Relaxed structures: CuGaS2

In strained CuGaS2, one S atom in 16 (next to 3 Cu and 1 Ga) was replaced by P, Cl or I. All runs used one cell of 32 atoms, in which the atoms and the lattice normal to the strained plane relaxed.

CuGaS2 (Cm), under -1% of biaxial strain in the (10-10) plane, relaxed in PBE:
{"group": "Cm", "cell": {"a": 6.645, "b": 3.762, "c": 6.166, "beta": 90.06}, "sites": [["Cu", "2a", 0.3337, 0, 0.0175], ["Ga", "2a", 0.1673, 0.5, 0.4765], ["S", "2a", 0.1636, 0.5, 0.1161], ["S", "2a", 0.3354, 0, 0.64]]}

P substituting for S (next to 3 Cu and 1 Ga) in CuGaS2 (Cm), under -1% of biaxial strain in the (10-10) plane, 1 in 16, relaxed in PBE:
32
Lattice="0 6.1627 -6.639 0 6.169 6.6449 7.5238 6.1659 0.003" pbc="T T T"
S 5.632 10.126 -5.552
S 0 6.89 -4.399
Ga 3.78 9.11 -4.445
S 0 3.964 -2.203
Cu 0 6.291 -2.204
Cu 3.769 6.281 -2.22
S 0 10.096 -2.193
S 3.768 10.1 -2.231
Cu 3.755 12.447 -2.217
Ga 1.861 2.947 -1.116
S 1.894 6.881 -1.097
S 5.639 6.882 -1.077
Ga 1.891 9.111 -1.085
Ga 5.663 9.113 -1.113
S 5.63 13.047 -1.094
Ga 5.632 15.277 -1.082
S 1.892 3.931 1.092
Cu 1.869 6.313 1.103
Cu 5.642 6.293 1.114
S 1.892 10.129 1.09
S 5.632 10.097 1.095
Cu 1.882 12.459 1.117
Cu 5.654 12.478 1.106
Ga 0 2.959 2.223
P 0 6.741 2.24
S 3.758 6.882 2.235
Ga 0 8.986 2.211
Ga 3.743 9.113 2.196
S 3.765 13.048 2.238
Cu 0 6.32 4.421
S 3.756 10.103 4.411
S 1.885 6.885 5.565

Cl substituting for S (next to 3 Cu and 1 Ga) in CuGaS2 (Cm), under -1% of biaxial strain in the (10-10) plane, 1 in 16, relaxed in PBE:
32
Lattice="0 6.1409 -6.71 0 6.1909 6.7566 7.5238 6.1659 0.0233" pbc="T T T"
S 5.506 10.172 -5.742
S 0 6.876 -4.457
Ga 3.846 9.12 -4.507
S 3.826 10.101 -2.284
Cu 3.757 6.28 -2.235
Cu 0 6.407 -2.231
S 0 10.03 -2.17
Cu 3.766 12.446 -2.212
S 0 4.116 -1.839
Ga 1.845 2.984 -1.076
S 1.901 6.929 -1.089
S 5.63 6.915 -1.1
Ga 5.679 9.149 -1.053
Ga 1.969 9.162 -1.078
S 5.623 13.095 -1.066
Ga 5.555 15.328 -1.055
Cu 2.06 6.191 1.018
S 2.018 10.197 0.991
Cu 5.464 12.357 1.042
Cu 5.618 6.35 1.117
Cu 1.906 12.516 1.14
S 1.935 3.875 1.151
S 5.589 10.041 1.174
Ga 3.678 9.145 2.227
Ga 0 2.988 2.271
Cl 0 6.285 2.254
S 3.746 6.915 2.307
S 3.778 13.081 2.33
Ga 0 8.979 2.432
S 3.698 10.126 4.45
Cu 0 6.208 4.679
S 1.894 6.94 5.634

I substituting for S (next to 3 Cu and 1 Ga) in CuGaS2 (Cm), under -1% of biaxial strain in the (10-10) plane, 1 in 16, relaxed in PBE:
32
Lattice="0 6.1622 -6.8468 0 6.1695 6.8543 7.5238 6.1659 0.0038" pbc="T T T"
S 5.372 10.108 -6.002
Ga 3.818 9.064 -4.622
S 0 6.801 -4.527
S 3.86 10.029 -2.389
Cu 3.782 6.213 -2.32
Cu 0 6.346 -2.276
S 0 10.017 -2.275
Cu 3.742 12.379 -2.316
S 0 4.028 -1.715
S 1.92 6.847 -1.162
Ga 1.989 9.081 -1.212
S 5.604 13.013 -1.159
Ga 5.535 15.247 -1.208
S 5.596 6.842 -1.075
Ga 1.863 2.909 -1.039
Ga 5.661 9.074 -1.035
S 2.151 10.111 0.848
Cu 2.088 6.18 0.987
Cu 5.436 12.346 0.991
Cu 5.62 6.277 1.131
Cu 1.904 12.443 1.134
S 1.911 3.868 1.205
S 5.613 10.033 1.208
Ga 3.705 9.068 2.229
Ga 0 2.919 2.302
S 3.777 6.837 2.341
I 0 7.061 2.33
S 3.746 13.003 2.345
Ga 0 10.113 2.391
S 3.663 10.033 4.462
Cu 0 6.163 4.816
S 1.928 6.846 5.775
